Relaxed structures: YIr2Si2

Films of YIr2Si2 with (100) faces were cut to different thicknesses. Each has the bulk's composition, and bare surfaces. The in-plane lattice was held at the bulk's, and all atoms relaxed.

The (100) surface of YIr2Si2 (I4/mmm), 6.0 Å film, relaxed in LDA:
15
Lattice="9.839 0 0 0 4.0135 0 0 0 17.0135" pbc="T T F"
Si 1.257 2.007 6.366
Si 8.582 2.007 6.366
Ir 2.403 0 6.581
Ir 7.436 0 6.581
Y 4.919 2.007 6.609
Y 0 0 8.507
Si 3.7 0 8.507
Si 6.139 0 8.507
Ir 2.497 2.007 8.507
Ir 7.342 2.007 8.507
Ir 2.403 0 10.433
Ir 7.436 0 10.433
Y 4.919 2.007 10.404
Si 1.257 2.007 10.648
Si 8.582 2.007 10.648

The (100) surface of YIr2Si2 (I4/mmm), 6.0 Å film, relaxed in r2SCAN:
15
Lattice="9.9335 0 0 0 4.0622 0 0 0 17.0135" pbc="T T F"
Si 1.292 2.031 6.345
Si 8.641 2.031 6.345
Ir 2.425 0 6.565
Ir 7.508 0 6.565
Y 4.967 2.031 6.562
Y 0 0 8.507
Si 3.727 0 8.507
Si 6.206 0 8.507
Ir 2.535 2.031 8.507
Ir 7.399 2.031 8.507
Ir 2.425 0 10.449
Ir 7.508 0 10.449
Y 4.967 2.031 10.451
Si 1.292 2.031 10.669
Si 8.641 2.031 10.669

The (100) surface of YIr2Si2 (I4/mmm), 8.0 Å film, relaxed in LDA:
20
Lattice="9.839 0 0 0 4.0135 0 0 0 19.0202" pbc="T T F"
Si 1.293 2.007 6.342
Si 8.546 2.007 6.342
Ir 2.43 0 6.591
Ir 7.409 0 6.591
Y 4.919 2.007 6.624
Y 0 0 8.387
Si 3.722 0 8.537
Si 6.117 0 8.537
Ir 2.486 2.007 8.51
Ir 7.353 2.007 8.51
Ir 2.434 0 10.51
Ir 7.405 0 10.51
Si 1.198 2.007 10.484
Si 8.641 2.007 10.484
Y 4.919 2.007 10.634
Y 0 0 12.396
Ir 2.489 2.007 12.429
Ir 7.35 2.007 12.429
Si 3.627 0 12.679
Si 6.212 0 12.679

The (100) surface of YIr2Si2 (I4/mmm), 8.0 Å film, relaxed in r2SCAN:
20
Lattice="9.9335 0 0 0 4.0622 0 0 0 19.0202" pbc="T T F"
Si 1.341 2.031 6.298
Si 8.593 2.031 6.298
Ir 2.459 0 6.56
Ir 7.474 0 6.56
Y 4.967 2.031 6.563
Y 0 0 8.356
Si 3.747 0 8.527
Si 6.187 0 8.527
Ir 2.518 2.031 8.502
Ir 7.416 2.031 8.502
Ir 2.449 0 10.518
Ir 7.484 0 10.518
Si 1.22 2.031 10.493
Si 8.713 2.031 10.493
Y 4.967 2.031 10.664
Y 0 0 12.457
Ir 2.508 2.031 12.46
Ir 7.426 2.031 12.46
Si 3.626 0 12.723
Si 6.307 0 12.723

The (100) surface of YIr2Si2 (I4/mmm), 10.0 Å film, relaxed in LDA:
25
Lattice="9.839 0 0 0 4.0135 0 0 0 21.0269" pbc="T T F"
Si 1.343 2.007 6.299
Si 8.496 2.007 6.299
Ir 2.454 0 6.595
Ir 7.385 0 6.595
Y 4.919 2.007 6.561
Y 0 0 8.344
Si 3.715 0 8.538
Si 6.124 0 8.538
Ir 2.468 2.007 8.52
Ir 7.371 2.007 8.52
Ir 2.422 0 10.513
Ir 7.417 0 10.513
Si 1.18 2.007 10.513
Y 4.919 2.007 10.513
Si 8.659 2.007 10.513
Si 3.715 0 12.489
Si 6.124 0 12.489
Ir 2.468 2.007 12.507
Ir 7.371 2.007 12.507
Y 0 0 12.683
Ir 2.454 0 14.432
Ir 7.385 0 14.432
Y 4.919 2.007 14.466
Si 1.343 2.007 14.728
Si 8.496 2.007 14.728

The (100) surface of YIr2Si2 (I4/mmm), 10.0 Å film, relaxed in r2SCAN:
25
Lattice="9.9335 0 0 0 4.0622 0 0 0 21.0269" pbc="T T F"
Si 1.445 2.031 6.212
Si 8.489 2.031 6.212
Ir 2.501 0 6.548
Ir 7.433 0 6.548
Y 4.967 2.031 6.467
Y 0 0 8.277
Si 3.74 0 8.517
Si 6.194 0 8.517
Ir 2.503 2.031 8.501
Ir 7.43 2.031 8.501
Ir 2.442 0 10.513
Ir 7.492 0 10.513
Si 1.202 2.031 10.513
Y 4.967 2.031 10.513
Si 8.732 2.031 10.513
Si 3.74 0 12.51
Si 6.194 0 12.51
Ir 2.503 2.031 12.525
Ir 7.43 2.031 12.525
Y 0 0 12.75
Ir 2.501 0 14.479
Ir 7.433 0 14.479
Y 4.967 2.031 14.559
Si 1.445 2.031 14.815
Si 8.489 2.031 14.815

The (100) surface of YIr2Si2 (I4/mmm), 12.0 Å film, relaxed in LDA:
30
Lattice="9.839 0 0 0 4.0135 0 0 0 23.0336" pbc="T T F"
Si 1.326 2.007 6.312
Si 8.513 2.007 6.312
Ir 2.443 0 6.592
Ir 7.396 0 6.592
Y 4.919 2.007 6.571
Y 0 0 8.342
Si 3.721 0 8.526
Si 6.118 0 8.526
Ir 2.472 2.007 8.524
Ir 7.367 2.007 8.524
Ir 2.444 0 10.52
Ir 7.395 0 10.52
Si 1.19 2.007 10.502
Y 4.919 2.007 10.519
Si 8.649 2.007 10.502
Y 0 0 12.515
Si 3.73 0 12.532
Si 6.109 0 12.532
Ir 2.475 2.007 12.514
Ir 7.364 2.007 12.514
Ir 2.447 0 14.509
Ir 7.392 0 14.509
Si 1.199 2.007 14.507
Si 8.64 2.007 14.507
Y 4.919 2.007 14.691
Ir 2.477 2.007 16.441
Ir 7.362 2.007 16.441
Y 0 0 16.462
Si 3.594 0 16.722
Si 6.245 0 16.722

The (100) surface of YIr2Si2 (I4/mmm), 12.0 Å film, relaxed in r2SCAN:
30
Lattice="9.9335 0 0 0 4.0622 0 0 0 23.0336" pbc="T T F"
Si 1.445 2.031 6.209
Si 8.489 2.031 6.209
Y 4.967 2.031 6.441
Ir 2.501 0 6.535
Ir 7.432 0 6.535
Y 0 0 8.245
Si 3.751 0 8.499
Si 6.182 0 8.499
Ir 2.516 2.031 8.494
Ir 7.417 2.031 8.494
Ir 2.467 0 10.512
Ir 7.466 0 10.512
Si 1.215 2.031 10.478
Y 4.967 2.031 10.512
Si 8.719 2.031 10.478
Y 0 0 12.522
Ir 2.5 2.031 12.521
Ir 7.434 2.031 12.521
Si 3.752 0 12.555
Si 6.182 0 12.555
Ir 2.45 0 14.54
Ir 7.483 0 14.54
Si 1.216 2.031 14.535
Si 8.718 2.031 14.535
Y 4.967 2.031 14.789
Ir 2.465 2.031 16.499
Ir 7.468 2.031 16.499
Y 0 0 16.592
Si 3.522 0 16.825
Si 6.412 0 16.825
